Relaxed structures: GaSF

In GaSF, one S atom in 8 was replaced by P, As or Sb. All runs used one cell of 24 atoms, in which the atoms and the lattice relaxed.

GaSF (Pnnm), relaxed in HSE06+D3 (VASP):
{"group": "Pnnm", "cell": {"a": 5.089, "b": 11.625, "c": 3.634}, "sites": [["F", "4g", 0.2139, 0.9316, 0], ["Ga", "4g", 0.0398, 0.1728, 0], ["S", "4g", 0.1917, 0.6549, 0]]}

GaSF (Pnnm), relaxed in rVV10 (our DFT code):
{"group": "Pnnm", "cell": {"a": 5.081, "b": 11.432, "c": 3.691}, "sites": [["F", "4g", 0.2167, 0.933, 0], ["Ga", "4g", 0.0539, 0.1704, 0], ["S", "4g", 0.1735, 0.6487, 0]]}

GaSF (Pnnm), relaxed in r2SCAN+D3(BJ) (our DFT code):
{"group": "Pnnm", "cell": {"a": 5.02, "b": 11.376, "c": 3.641}, "sites": [["F", "4g", 0.2154, 0.9345, 0], ["Ga", "4g", 0.0468, 0.1698, 0], ["S", "4g", 0.182, 0.6524, 0]]}

GaSF (Pnnm), relaxed in vdW-DF2 (SIESTA):
{"group": "Pnnm", "cell": {"a": 5.211, "b": 11.748, "c": 3.774}, "sites": [["F", "4g", 0.2171, 0.9301, 0], ["Ga", "4g", 0.0523, 0.172, 0], ["S", "4g", 0.1743, 0.6473, 0]]}

P substituting for S in GaSF (Pnnm), 1 in 8, spin-polarized, relaxed in HSE06+D3 (VASP):
24
Lattice="-5.0722 0.0448 -3.6821 5.0722 -0.0448 -3.6821 0.1008 -11.5244 0" pbc="T T T"
F -1.303 -4.961 -5.777
F 1.596 -6.504 -5.583
S 1.636 -9.749 -5.524
Ga -2.225 -7.726 -5.52
Ga 2.371 -3.914 -5.452
S -1.599 -1.793 -5.51
F 3.985 -10.776 -3.682
F -1.044 -10.708 -3.682
Ga -4.793 -9.562 -3.682
Ga 0.294 -9.55 -3.682
S 4.193 -7.615 -3.682
S -0.868 -7.524 -3.682
S 0.947 -4.022 -3.682
P -3.982 -3.838 -3.682
Ga -0.229 -2.009 -3.682
Ga 4.803 -1.994 -3.682
F 1.037 -0.766 -3.682
F -4.085 -0.633 -3.682
Ga 2.371 -3.914 -1.912
S -1.599 -1.793 -1.854
S 1.636 -9.749 -1.841
Ga -2.225 -7.726 -1.845
F 1.596 -6.504 -1.781
F -1.303 -4.961 -1.587

P substituting for S in GaSF (Pnnm), 1 in 8, spin-polarized, relaxed in rVV10 (our DFT code):
24
Lattice="-5.0491 0.0453 -3.7395 5.0491 -0.0453 -3.7395 0.1028 -11.3716 0" pbc="T T T"
F -1.287 -4.888 -5.874
F 1.58 -6.418 -5.655
S 1.739 -9.697 -5.606
Ga -2.127 -7.608 -5.61
S -1.695 -1.693 -5.597
Ga 2.275 -3.889 -5.548
F -1.056 -10.569 -3.739
F 3.951 -10.634 -3.739
Ga -4.681 -9.48 -3.739
Ga 0.375 -9.461 -3.739
S 4.293 -7.455 -3.739
S -0.759 -7.358 -3.739
S 0.841 -4.019 -3.739
P -4.078 -3.866 -3.739
Ga 4.706 -1.956 -3.739
Ga -0.31 -1.944 -3.739
F 1.039 -0.726 -3.739
F -4.057 -0.607 -3.739
S 1.739 -9.697 -1.873
Ga -2.127 -7.608 -1.869
Ga 2.275 -3.889 -1.931
S -1.695 -1.693 -1.882
F 1.58 -6.418 -1.824
F -1.287 -4.888 -1.605

P substituting for S in GaSF (Pnnm), 1 in 8, spin-polarized, relaxed in r2SCAN+D3(BJ) (our DFT code):
24
Lattice="-4.9858 0.043 -3.6939 4.9858 -0.043 -3.6939 0.0971 -11.2624 0" pbc="T T T"
F -1.254 -4.861 -5.823
F 1.587 -6.306 -5.581
S 1.667 -9.556 -5.533
Ga -2.132 -7.522 -5.546
Ga 2.283 -3.883 -5.468
S -1.638 -1.725 -5.529
F 3.862 -10.565 -3.694
F -1.052 -10.487 -3.694
Ga -4.659 -9.462 -3.694
Ga 0.328 -9.379 -3.694
S 4.201 -7.453 -3.694
S -0.798 -7.321 -3.694
S 0.865 -3.953 -3.694
P -3.959 -3.761 -3.694
Ga -0.281 -1.925 -3.694
Ga 4.674 -1.908 -3.694
F 1.008 -0.702 -3.694
F -4.048 -0.525 -3.694
S 1.667 -9.556 -1.855
Ga 2.283 -3.883 -1.92
S -1.638 -1.725 -1.859
Ga -2.132 -7.522 -1.842
F 1.587 -6.306 -1.807
F -1.254 -4.861 -1.565

P substituting for S in GaSF (Pnnm), 1 in 8, spin-polarized, relaxed in vdW-DF2 (SIESTA):
24
Lattice="-5.1908 0.0427 -3.8193 5.1908 -0.0427 -3.8193 0.0969 -11.6842 0" pbc="T T T"
F -1.35 -5.002 -5.976
F 1.601 -6.637 -5.794
S 1.784 -9.98 -5.731
Ga -2.203 -7.829 -5.723
Ga 2.335 -3.963 -5.676
S -1.739 -1.721 -5.718
F 4.089 -10.891 -3.819
F -1.079 -10.835 -3.819
Ga -4.826 -9.686 -3.819
Ga 0.381 -9.709 -3.819
S -0.783 -7.55 -3.819
S 4.395 -7.619 -3.819
S 0.869 -4.138 -3.819
P -4.204 -3.998 -3.819
Ga -0.311 -2.003 -3.819
Ga 4.842 -2.032 -3.819
F 1.078 -0.776 -3.819
F -4.146 -0.707 -3.819
Ga 2.335 -3.963 -1.962
S 1.784 -9.98 -1.908
Ga -2.203 -7.829 -1.916
S -1.739 -1.721 -1.921
F 1.601 -6.637 -1.844
F -1.35 -5.002 -1.662

As substituting for S in GaSF (Pnnm), 1 in 8, spin-polarized, relaxed in HSE06+D3 (VASP):
24
Lattice="-5.0847 0.046 -3.7005 5.0847 -0.046 -3.7005 0.1029 -11.5586 0" pbc="T T T"
F -1.292 -4.961 -5.841
Ga -2.223 -7.771 -5.552
F 1.616 -6.548 -5.587
S 1.636 -9.789 -5.547
Ga 2.401 -3.91 -5.459
S -1.609 -1.775 -5.523
F 3.992 -10.82 -3.7
F -1.042 -10.732 -3.7
Ga -4.793 -9.621 -3.7
Ga 0.297 -9.574 -3.7
S 4.208 -7.671 -3.7
S -0.879 -7.556 -3.7
S 0.962 -4.016 -3.7
As -4.051 -3.899 -3.7
Ga -0.227 -2.01 -3.7
Ga 4.781 -1.94 -3.7
F 1.039 -0.766 -3.7
F -4.113 -0.591 -3.7
S 1.636 -9.789 -1.854
Ga 2.401 -3.91 -1.942
S -1.609 -1.775 -1.878
Ga -2.223 -7.771 -1.849
F 1.616 -6.548 -1.814
F -1.292 -4.961 -1.56

As substituting for S in GaSF (Pnnm), 1 in 8, spin-polarized, relaxed in rVV10 (our DFT code):
24
Lattice="-5.0596 0.042 -3.7595 5.0596 -0.042 -3.7595 0.0946 -11.413 0" pbc="T T T"
F -1.292 -4.906 -5.939
F 1.58 -6.474 -5.658
S 1.735 -9.737 -5.63
Ga -2.133 -7.657 -5.642
Ga 2.3 -3.874 -5.566
S -1.703 -1.676 -5.608
F 3.967 -10.685 -3.759
F -1.065 -10.587 -3.759
Ga -4.684 -9.533 -3.759
Ga 0.371 -9.487 -3.759
S 4.298 -7.509 -3.759
S -0.775 -7.387 -3.759
As -4.179 -3.97 -3.759
S 0.856 -4.008 -3.759
Ga -0.3 -1.942 -3.759
Ga 4.687 -1.893 -3.759
F 1.04 -0.715 -3.759
F -4.056 -0.593 -3.759
Ga 2.3 -3.874 -1.953
S 1.735 -9.737 -1.889
Ga -2.133 -7.657 -1.877
F 1.58 -6.474 -1.861
S -1.703 -1.676 -1.91
F -1.292 -4.906 -1.58

Sb substituting for S in GaSF (Pnnm), 1 in 8, spin-polarized, relaxed in HSE06+D3 (VASP):
24
Lattice="-5.0943 0.0335 -3.7412 5.0943 -0.0335 -3.7412 0.0761 -11.7032 0" pbc="T T T"
F -1.267 -4.946 -6.006
S 1.608 -9.945 -5.601
Ga -2.244 -7.959 -5.62
F 1.641 -6.691 -5.616
S -1.618 -1.733 -5.574
Ga 2.447 -3.858 -5.491
F -1.082 -10.871 -3.741
F 3.923 -10.936 -3.741
Ga -4.812 -9.849 -3.741
Ga 0.278 -9.734 -3.741
S 4.197 -7.85 -3.741
S -0.918 -7.722 -3.741
Sb -4.186 -4.154 -3.741
S 0.986 -3.955 -3.741
Ga -0.236 -1.97 -3.741
Ga 4.785 -1.905 -3.741
F 1.022 -0.713 -3.741
F -4.177 -0.515 -3.741
Ga 2.447 -3.858 -1.991
S 1.608 -9.945 -1.882
Ga -2.244 -7.959 -1.863
F 1.641 -6.691 -1.866
S -1.618 -1.733 -1.909
F -1.267 -4.946 -1.477

Sb substituting for S in GaSF (Pnnm), 1 in 8, spin-polarized, relaxed in r2SCAN+D3(BJ) (our DFT code):
24
Lattice="-5.0327 0.0217 -3.7494 5.0327 -0.0217 -3.7494 0.0495 -11.4529 0" pbc="T T T"
F -1.268 -4.897 -6.021
S 1.613 -9.746 -5.599
Ga -2.201 -7.758 -5.645
F 1.592 -6.508 -5.571
S -1.647 -1.672 -5.585
Ga 2.381 -3.804 -5.499
F 3.845 -10.741 -3.749
F -1.101 -10.641 -3.749
Ga -4.724 -9.734 -3.749
Ga 0.277 -9.525 -3.749
S 4.191 -7.672 -3.749
S -0.903 -7.498 -3.749
Sb -4.166 -4.086 -3.749
S 0.92 -3.904 -3.749
Ga -0.27 -1.907 -3.749
Ga 4.684 -1.81 -3.749
F 1.012 -0.677 -3.749
F -4.11 -0.47 -3.749
Ga 2.381 -3.804 -2
S 1.613 -9.746 -1.9
Ga -2.201 -7.758 -1.854
F 1.592 -6.508 -1.928
S -1.647 -1.672 -1.914
F -1.268 -4.897 -1.477
